Relaxed structures: SnO

Sheets with different numbers of (010) layers were taken from layered SnO, stacked as in the bulk. Each sheet stands free in vacuum, and its atoms and in-plane lattice relaxed.

A sheet of SnO (Pmn21), 1 layer, relaxed in rev-vdW-DF2 (VASP):
4
Lattice="3.3846 0 0 0 3.8458 0 0 0 15.6903" pbc="T T F"
Sn 0 2.039 6.502
O 1.692 0.845 7.171
O 0 2.768 8.519
Sn 1.692 0.117 9.188

A sheet of SnO (Pmn21), 1 layer, relaxed in LDA (CP2K):
4
Lattice="3.3237 0 0 0 3.7085 0 0 0 15.6903" pbc="T T F"
Sn 0 1.979 6.515
O 1.662 0.803 7.176
O 0 2.657 8.514
Sn 1.662 0.124 9.175

A sheet of SnO (Pmn21), 2 layers, relaxed in rev-vdW-DF2 (VASP):
8
Lattice="3.376 0 0 0 3.8426 0 0 0 21.5532" pbc="T T F"
Sn 0 2.041 6.479
O 1.688 0.842 7.147
O 0 2.763 8.5
Sn 1.688 0.118 9.17
Sn 0 2.039 12.383
O 1.688 0.842 13.053
O 0 2.763 14.406
Sn 1.688 0.119 15.074

A sheet of SnO (Pmn21), 2 layers, relaxed in LDA (CP2K):
8
Lattice="3.3115 0 0 0 3.7415 0 0 0 21.5532" pbc="T T F"
Sn 0 1.991 6.593
O 1.656 0.817 7.258
O 0 2.689 8.585
Sn 1.656 0.115 9.254
Sn 0 1.986 12.299
O 1.656 0.818 12.968
O 0 2.688 14.295
Sn 1.656 0.12 14.96

A sheet of SnO (Pmn21), 4 layers, relaxed in rev-vdW-DF2 (VASP):
16
Lattice="3.3714 0 0 0 3.8467 0 0 0 33.2791" pbc="T T F"
Sn 0 2.04 6.444
O 1.686 0.84 7.112
O 0 2.764 8.464
Sn 1.686 0.115 9.135
Sn 0 2.045 12.346
O 1.686 0.846 13.014
O 0 2.769 14.37
Sn 1.686 0.121 15.038
Sn 0 2.045 18.241
O 1.686 0.846 18.909
O 0 2.769 20.265
Sn 1.686 0.121 20.933
Sn 0 2.039 24.144
O 1.686 0.84 24.815
O 0 2.763 26.167
Sn 1.686 0.117 26.835

A sheet of SnO (Pmn21), 4 layers, relaxed in LDA (CP2K):
16
Lattice="3.3053 0 0 0 3.7546 0 0 0 33.2791" pbc="T T F"
Sn 0 1.999 6.743
O 1.653 0.823 7.407
O 0 2.702 8.733
Sn 1.653 0.116 9.403
Sn 0 1.989 12.448
O 1.653 0.823 13.119
O 0 2.701 14.441
Sn 1.653 0.112 15.113
Sn 0 1.989 18.166
O 1.653 0.823 18.838
O 0 2.7 20.16
Sn 1.653 0.112 20.831
Sn 0 1.993 23.876
O 1.653 0.825 24.546
O 0 2.701 25.872
Sn 1.653 0.121 26.536
